Computed properties of La3FeAl2O9 (P-3m1)

The starting structure is that of LaAlO3 (Pm-3m), with 1/3 of the Al replaced by Fe in one ordered arrangement.

GPAW relaxed the cell in PBE, with GPAW's PBE PAW data sets, plane waves to 800 eV, Gaussian smearing of 0.1 eV. A copy was also relaxed with the machine-learned potential CHGNet 0.3.0.

Computing times, on virtual CPUs of a shared server
Method | k-points | One run
PBE (GPAW) | 7×7×5 | 7.9 min on 8 CPUs
CHGNet 0.3.0 | n/a | under 1 s on 1 CPU
One run is the wall time to compute the 15-atom cell from scratch, at fixed geometry with those k-points, plus any analysis of its bands, orbitals and charges, which differs between methods.

The spins were started parallel, and another order may lie lower.

data_La3FeAl2O9
_symmetry_space_group_name_H-M 'P-3m1'
_symmetry_Int_Tables_number 164
_cell_length_a 5.464
_cell_length_b 5.464
_cell_length_c 6.7
_cell_angle_alpha 90
_cell_angle_beta 90
_cell_angle_gamma 120
loop_
_atom_site_label
_atom_site_fract_x
_atom_site_fract_y
_atom_site_fract_z
O1 0.3426 0.1713 0.1734
O2 0 0.5 0.5
Al1 0.6667 0.3333 0.3397
Fe1 0 0 0
La1 0.3333 0.6667 0.1653
La2 0 0 0.5

Method | Band gap (eV) | Formation energy (eV/atom) | Spin moment per atom (μB) | Volume per atom (Å³)
PBE | 0.61 | −2.909 | 0.33 | 11.55
CHGNet 0.3.0 | n/a | n/a | n/a | 11.46

In PBE the valence edge is mainly Fe d and O p; the conduction edge is mainly Fe d. In Quantum ESPRESSO, PBE converged to another spin state.

At 0 K, CHGNet 0.3.0 finds it unstable, with imaginary vibration at the zone centre (down to 138i cm⁻¹).